Relaxed structures: HfZr3CN3

In HfZr3CN3, one C atom in 4 was replaced by B, F or P. All runs used one cell of 32 atoms, in which the atoms and the lattice relaxed.

HfZr3CN3 (P3m1), relaxed in PBEsol (VASP):
{"group": "P3m1", "cell": {"a": 3.176, "c": 10.926}, "sites": [["C", "1a", 0, 0, 0.0005], ["Hf", "1b", "1/3", "2/3", 0.3756], ["N", "1a", 0, 0, 0.2568], ["N", "1a", 0, 0, 0.4976], ["N", "1a", 0, 0, 0.7451], ["Zr", "1b", "1/3", "2/3", 0.8764], ["Zr", "1c", "2/3", "1/3", 0.1241], ["Zr", "1c", "2/3", "1/3", 0.6238]]}

B substituting for C in HfZr3CN3 (P3m1), 1 in 4, relaxed in r2SCAN (VASP):
{"group": "P3m1", "cell": {"a": 6.412, "c": 11.035}, "sites": [["B", "1a", 0, 0, 0.9994], ["C", "3d", 0.5, 0, 0.9994], ["Hf", "1c", "2/3", "1/3", 0.6236], ["Hf", "3d", 0.1664, 0.3327, 0.6245], ["N", "1a", 0, 0, 0.2557], ["N", "1a", 0, 0, 0.5027], ["N", "1a", 0, 0, 0.7419], ["N", "3d", 0.0029, 0.5015, 0.7417], ["N", "3d", 0.5001, 0.0001, 0.5027], ["N", "3d", 0.5013, 0.0026, 0.256], ["Zr", "1b", "1/3", "2/3", 0.3769], ["Zr", "1b", "1/3", "2/3", 0.8776], ["Zr", "1c", "2/3", "1/3", 0.1221], ["Zr", "3d", 0.1687, 0.3373, 0.1247], ["Zr", "3d", 0.3327, 0.1664, 0.376], ["Zr", "3d", 0.3375, 0.1688, 0.8749]]}

B substituting for C in HfZr3CN3 (P3m1), 1 in 4, relaxed in PBEsol (VASP):
{"group": "P3m1", "cell": {"a": 6.372, "c": 10.933}, "sites": [["B", "1a", 0, 0, 0.9995], ["C", "3d", 0.5, 0, 0.9995], ["Hf", "1c", "2/3", "1/3", 0.6242], ["Hf", "3d", 0.1664, 0.3327, 0.6248], ["N", "1a", 0, 0, 0.2547], ["N", "1a", 0, 0, 0.5023], ["N", "1a", 0, 0, 0.7433], ["N", "3d", 0.0027, 0.5013, 0.7423], ["N", "3d", 0.5, 0.0001, 0.5023], ["N", "3d", 0.5012, 0.0024, 0.2558], ["Zr", "1b", "1/3", "2/3", 0.3762], ["Zr", "1b", "1/3", "2/3", 0.8771], ["Zr", "1c", "2/3", "1/3", 0.1226], ["Zr", "3d", 0.1689, 0.3378, 0.1255], ["Zr", "3d", 0.3327, 0.1664, 0.3756], ["Zr", "3d", 0.338, 0.169, 0.8741]]}

F substituting for C in HfZr3CN3 (P3m1), 1 in 4, relaxed in r2SCAN (VASP):
{"group": "P3m1", "cell": {"a": 6.396, "c": 11.029}, "sites": [["C", "3d", 0.5001, 0.0003, 0.9994], ["F", "1a", 0, 0, 0.999], ["Hf", "1c", "2/3", "1/3", 0.6214], ["Hf", "3d", 0.1669, 0.3337, 0.6253], ["N", "1a", 0, 0, 0.2462], ["N", "1a", 0, 0, 0.5037], ["N", "1a", 0, 0, 0.7507], ["N", "3d", 0.0017, 0.5008, 0.2559], ["N", "3d", 0.5002, 0.0005, 0.5029], ["N", "3d", 0.5004, 0.0009, 0.742], ["Zr", "1b", "1/3", "2/3", 0.3798], ["Zr", "1b", "1/3", "2/3", 0.8784], ["Zr", "1c", "2/3", "1/3", 0.1204], ["Zr", "3d", 0.1739, 0.3479, 0.1319], ["Zr", "3d", 0.3337, 0.1668, 0.3756], ["Zr", "3d", 0.3477, 0.1739, 0.8671]]}

F substituting for C in HfZr3CN3 (P3m1), 1 in 4, relaxed in PBEsol (VASP):
{"group": "P3m1", "cell": {"a": 6.354, "c": 10.937}, "sites": [["C", "3d", 0.5001, 0.0002, 0.9994], ["F", "1a", 0, 0, 0.9991], ["Hf", "1c", "2/3", "1/3", 0.6219], ["Hf", "3d", 0.1667, 0.3335, 0.6253], ["N", "1a", 0, 0, 0.2466], ["N", "1a", 0, 0, 0.5031], ["N", "1a", 0, 0, 0.751], ["N", "3d", 0.0018, 0.5009, 0.2557], ["N", "3d", 0.5002, 0.0003, 0.5025], ["N", "3d", 0.5006, 0.0012, 0.7425], ["Zr", "1b", "1/3", "2/3", 0.3791], ["Zr", "1b", "1/3", "2/3", 0.8773], ["Zr", "1c", "2/3", "1/3", 0.1217], ["Zr", "3d", 0.1735, 0.3469, 0.1319], ["Zr", "3d", 0.3334, 0.1667, 0.3755], ["Zr", "3d", 0.3469, 0.1734, 0.8673]]}

P substituting for C in HfZr3CN3 (P3m1), 1 in 4, relaxed in r2SCAN (VASP):
{"group": "P3m1", "cell": {"a": 6.443, "c": 11.131}, "sites": [["C", "3d", 0.5001, 0.0002, 0.9994], ["Hf", "1c", "2/3", "1/3", 0.619], ["Hf", "3d", 0.1665, 0.3331, 0.6232], ["N", "1a", 0, 0, 0.2585], ["N", "1a", 0, 0, 0.5028], ["N", "1a", 0, 0, 0.7394], ["N", "3d", 0.003, 0.5015, 0.74], ["N", "3d", 0.5003, 0.0006, 0.5028], ["N", "3d", 0.501, 0.002, 0.2576], ["P", "1a", 0, 0, 0.9994], ["Zr", "1b", "1/3", "2/3", 0.3818], ["Zr", "1b", "1/3", "2/3", 0.8799], ["Zr", "1c", "2/3", "1/3", 0.1196], ["Zr", "3d", 0.1752, 0.3504, 0.132], ["Zr", "3d", 0.3332, 0.1666, 0.3775], ["Zr", "3d", 0.3508, 0.1754, 0.8674]]}

P substituting for C in HfZr3CN3 (P3m1), 1 in 4, relaxed in PBEsol (VASP):
{"group": "P3m1", "cell": {"a": 6.4, "c": 11.037}, "sites": [["C", "3d", 0.5001, 0.0001, 0.9994], ["Hf", "1c", "2/3", "1/3", 0.6198], ["Hf", "3d", 0.1665, 0.333, 0.6237], ["N", "1a", 0, 0, 0.2578], ["N", "1a", 0, 0, 0.5023], ["N", "1a", 0, 0, 0.7404], ["N", "3d", 0.0027, 0.5014, 0.7403], ["N", "3d", 0.5002, 0.0004, 0.5024], ["N", "3d", 0.501, 0.002, 0.2578], ["P", "1a", 0, 0, 0.9995], ["Zr", "1b", "1/3", "2/3", 0.3809], ["Zr", "1b", "1/3", "2/3", 0.8788], ["Zr", "1c", "2/3", "1/3", 0.1207], ["Zr", "3d", 0.1749, 0.3497, 0.133], ["Zr", "3d", 0.333, 0.1665, 0.3769], ["Zr", "3d", 0.35, 0.175, 0.8663]]}
